Crystal record: EuNi2Cd9 (P6/mmm)

The starting structure is that of BaNi2Al9 (P6/mmm), with Ba replaced by Eu, and Al replaced by Cd.

VASP relaxed the atoms and the lattice in PBE+U, with PBE PAW potentials (Ni_pv, Cd, Eu), a 520 eV cutoff, Gaussian smearing of 0.1 eV, U = 6 eV on Eu f and 4×4×7 k-points along the computed cell's own vectors. The spins are collinear and spin–orbit coupling is left out, so no moment has an orbital part. An atom's moment is the part within a sphere round it, so the atoms' moments needn't add up to the cell's. In a test, a search of spin orders like the one below ended with antiparallel spins for three in four known antiferromagnets, and with parallel ones for seven in eight ferromagnets.

Computing times, on virtual CPUs of a shared Intel Xeon server
Method | k-points | Work | Runs | Total CPU time
PBE+U (VASP) | 4×4×7 | 1 cell of 12 atoms, relaxed | 5 | 24 h
A total includes any relaxation, mostly from another method's geometry, and further runs for band edges, spin states, other properties or references, whose cells and meshes can differ.

The PBE+U formation energy is against the pure elements, each relaxed by the same method, and has no fitted corrections. In a test on known compounds, such values lay typically 0.05 eV per atom from measured enthalpies, and over 0.18 in one case of ten. It doesn't show whether the crystal is stable against other compounds.

The crystal is hexagonal (P6/mmm). Its 12-atom cell in fractional coordinates:
a, b, c = 8.956, 8.956, 3.852 Å; α, β, γ = 90°, 90°, 120°
Ni 0.6667 0.3333 0
Ni 0.3333 0.6667 0
Cd 0.5 0 0
Cd 0.5 0.5 0
Cd 0 0.5 0
Cd 0.2001 0.4003 0.5
Cd 0.7999 0.2001 0.5
Cd 0.4003 0.2001 0.5
Cd 0.5997 0.7999 0.5
Cd 0.2001 0.7999 0.5
Cd 0.7999 0.5997 0.5
Eu 0 0 0

Spin moments in μB, in the same order of atoms:
PBE+U: −0.02 −0.02 0.00 0.00 0.00 0.00 0.00 0.00 0.00 0.00 0.00 6.75

Property | Method and value
Net spin moment of the 12-atom cell | PBE+U gives 7.05 μB
Formation energy | PBE+U gives −0.087 eV/atom
Volume | PBE+U gives 22.30 Å³ per atom

In PBE+U the state given has parallel spins, and no gap or one of under 0.1 eV. Its spins started with sizes of 1.5 μB on Ni and 7 μB on Eu. The crystal was first relaxed from a start with the spin of Eu opposed to those of the 3d metals, and two other patterns of signs were then tried at that geometry. The first state is the one given. The nearest other had antiparallel spins that cancel, and lay 3 meV per atom of Eu above it. So small a difference leaves the true order open. The relaxation kept the symmetry of the atoms and their starting spins. Any distortions of under 0.02 Å were then averaged out.